Relaxed structures: MgTaIr2

In MgTaIr2, every Ir atom was replaced by Ni, Cu or Au. Each began in the structure of MgTaIr2, and the atoms and the lattice relaxed within its symmetry.

MgTaIr2 (P4/mmm), relaxed in LAK (VASP):
{"group": "P4/mmm", "cell": {"a": 3.038, "c": 6.916}, "sites": [["Ir", "2h", 0.5, 0.5, 0.2549], ["Mg", "1a", 0, 0, 0], ["Ta", "1b", 0, 0, 0.5]]}

MgTaIr2 (P4/mmm), relaxed in mBEEF (VASP):
{"group": "P4/mmm", "cell": {"a": 2.964, "c": 6.897}, "sites": [["Ir", "2h", 0.5, 0.5, 0.2566], ["Mg", "1a", 0, 0, 0], ["Ta", "1b", 0, 0, 0.5]]}

MgTaIr2 (P4/mmm), relaxed in LDA (SIESTA):
{"group": "P4/mmm", "cell": {"a": 2.963, "c": 6.827}, "sites": [["Ir", "2h", 0.5, 0.5, 0.2531], ["Mg", "1a", 0, 0, 0], ["Ta", "1b", 0, 0, 0.5]]}

MgTaNi2 (P4/mmm), relaxed in LAK (VASP):
{"group": "P4/mmm", "cell": {"a": 3.124, "c": 6.281}, "sites": [["Mg", "1a", 0, 0, 0], ["Ni", "2h", 0.5, 0.5, 0.2854], ["Ta", "1b", 0, 0, 0.5]]}

MgTaNi2 (P4/mmm), relaxed in LDA (SIESTA):
{"group": "P4/mmm", "cell": {"a": 3.03, "c": 6.103}, "sites": [["Mg", "1a", 0, 0, 0], ["Ni", "2h", 0.5, 0.5, 0.285], ["Ta", "1b", 0, 0, 0.5]]}

MgTaCu2 (P4/mmm), relaxed in PBEsol (our DFT code):
{"group": "P4/mmm", "cell": {"a": 2.86, "c": 7.178}, "sites": [["Cu", "2h", 0.5, 0.5, 0.25], ["Mg", "1a", 0, 0, 0], ["Ta", "1b", 0, 0, 0.5]]}

MgTaCu2 (P4/mmm), relaxed in LAK (VASP):
{"group": "P4/mmm", "cell": {"a": 2.917, "c": 7.276}, "sites": [["Cu", "2h", 0.5, 0.5, 0.2463], ["Mg", "1a", 0, 0, 0], ["Ta", "1b", 0, 0, 0.5]]}

MgTaCu2 (P4/mmm), relaxed in mBEEF (VASP):
{"group": "P4/mmm", "cell": {"a": 2.873, "c": 7.1}, "sites": [["Cu", "2h", 0.5, 0.5, 0.2504], ["Mg", "1a", 0, 0, 0], ["Ta", "1b", 0, 0, 0.5]]}

MgTaCu2 (P4/mmm), relaxed in LDA (SIESTA):
{"group": "P4/mmm", "cell": {"a": 2.809, "c": 7.074}, "sites": [["Cu", "2h", 0.5, 0.5, 0.2466], ["Mg", "1a", 0, 0, 0], ["Ta", "1b", 0, 0, 0.5]]}

MgTaAu2 (P4/mmm), relaxed in r2SCAN (our DFT code):
{"group": "P4/mmm", "cell": {"a": 3.0, "c": 7.711}, "sites": [["Au", "2h", 0.5, 0.5, 0.2484], ["Mg", "1a", 0, 0, 0], ["Ta", "1b", 0, 0, 0.5]]}

MgTaAu2 (P4/mmm), relaxed in PBEsol (our DFT code):
{"group": "P4/mmm", "cell": {"a": 2.981, "c": 7.692}, "sites": [["Au", "2h", 0.5, 0.5, 0.25], ["Mg", "1a", 0, 0, 0], ["Ta", "1b", 0, 0, 0.5]]}

MgTaAu2 (P4/mmm), relaxed in LAK (VASP):
{"group": "P4/mmm", "cell": {"a": 3.047, "c": 7.754}, "sites": [["Au", "2h", 0.5, 0.5, 0.2468], ["Mg", "1a", 0, 0, 0], ["Ta", "1b", 0, 0, 0.5]]}

MgTaAu2 (P4/mmm), relaxed in mBEEF (VASP):
{"group": "P4/mmm", "cell": {"a": 2.964, "c": 7.65}, "sites": [["Au", "2h", 0.5, 0.5, 0.2489], ["Mg", "1a", 0, 0, 0], ["Ta", "1b", 0, 0, 0.5]]}

MgTaAu2 (P4/mmm), relaxed in LDA (SIESTA):
{"group": "P4/mmm", "cell": {"a": 2.959, "c": 7.528}, "sites": [["Au", "2h", 0.5, 0.5, 0.2459], ["Mg", "1a", 0, 0, 0], ["Ta", "1b", 0, 0, 0.5]]}

MgTaAu2 (P4/mmm), held on the lattice of MgTaIr2, relaxed in r2SCAN (our DFT code):
{"group": "P4/mmm", "cell": {"a": 3.002, "c": 6.922}, "sites": [["Au", "2h", 0.5, 0.5, 0.2353], ["Mg", "1a", 0, 0, 0], ["Ta", "1b", 0, 0, 0.5]]}

MgTaAu2 (P4/mmm), held on the lattice of MgTaIr2, relaxed in PBEsol (our DFT code):
{"group": "P4/mmm", "cell": {"a": 2.982, "c": 6.938}, "sites": [["Au", "2h", 0.5, 0.5, 0.2373], ["Mg", "1a", 0, 0, 0], ["Ta", "1b", 0, 0, 0.5]]}

MgTaAu2 (P4/mmm), held on the lattice of MgTaIr2, relaxed in LAK (VASP):
{"group": "P4/mmm", "cell": {"a": 3.038, "c": 6.916}, "sites": [["Au", "2h", 0.5, 0.5, 0.2327], ["Mg", "1a", 0, 0, 0], ["Ta", "1b", 0, 0, 0.5]]}

MgTaAu2 (P4/mmm), held on the lattice of MgTaIr2, relaxed in mBEEF (VASP):
{"group": "P4/mmm", "cell": {"a": 2.964, "c": 6.896}, "sites": [["Au", "2h", 0.5, 0.5, 0.2368], ["Mg", "1a", 0, 0, 0], ["Ta", "1b", 0, 0, 0.5]]}

MgTaAu2 (P4/mmm), held on the lattice of MgTaIr2, relaxed in LDA (SIESTA):
{"group": "P4/mmm", "cell": {"a": 2.963, "c": 6.827}, "sites": [["Au", "2h", 0.5, 0.5, 0.2357], ["Mg", "1a", 0, 0, 0], ["Ta", "1b", 0, 0, 0.5]]}
